Crystal record: SrTiB4C4 (P4/m)

SrTiB4C4 was modelled from SrZrB4C4 (P4/m; itself made from LaB2C2 by substitution) by replacing Zr by Ti.

PBEsol: plane-wave DFT (VASP), gave the structure
PET-OMAD-S: machine-learned potential, relaxed for itself

Computing times, on virtual CPUs of a shared server
Method | k-points | One run
PBEsol (VASP) | 6×6×10 | 1.7 min on 1 CPU
PET-OMAD-S | n/a | under 1 s on 1 CPU
One run is the wall time to compute the 10-atom cell from scratch, at fixed geometry with those k-points, plus any analysis of its bands, orbitals and charges, which differs between methods.

A machine-learned potential finds that this structure, once disturbed, distorts and gains at least 11 meV per atom. The density of states is a broadened average over interpolated bands, and can be 20% or more from the value at the Fermi level itself. The formation energy's elemental references include diamond-cubic C.

{"space_group": "P4/m (No. 83)", "abc_angstrom": [5.329, 5.329, 3.418], "angles": [90, 90, 90], "sites": [["B", "4k", 0.3683, 0.1422, 0.5], ["C", "4k", 0.1681, 0.3442, 0.5], ["Sr", "1a", 0, 0, 0], ["Ti", "1c", 0.5, 0.5, 0]]}

At 0 K, PET-OMAD-S finds it unstable, with imaginary vibration in a supercell of 80 atoms (down to 99i cm⁻¹).

Formation energy (eV/atom): PBEsol gives −0.152, PET-OMAD-S gives −0.144
Volume per atom (Å³): PBEsol gives 9.71, PET-OMAD-S gives 9.64
Bulk modulus (GPa): PET-OMAD-S gives 166
Density of states at E_F (states/eV per atom): PBEsol gives 0.13

It has no band gap in PBEsol, and the states at the Fermi level are mainly Ti d.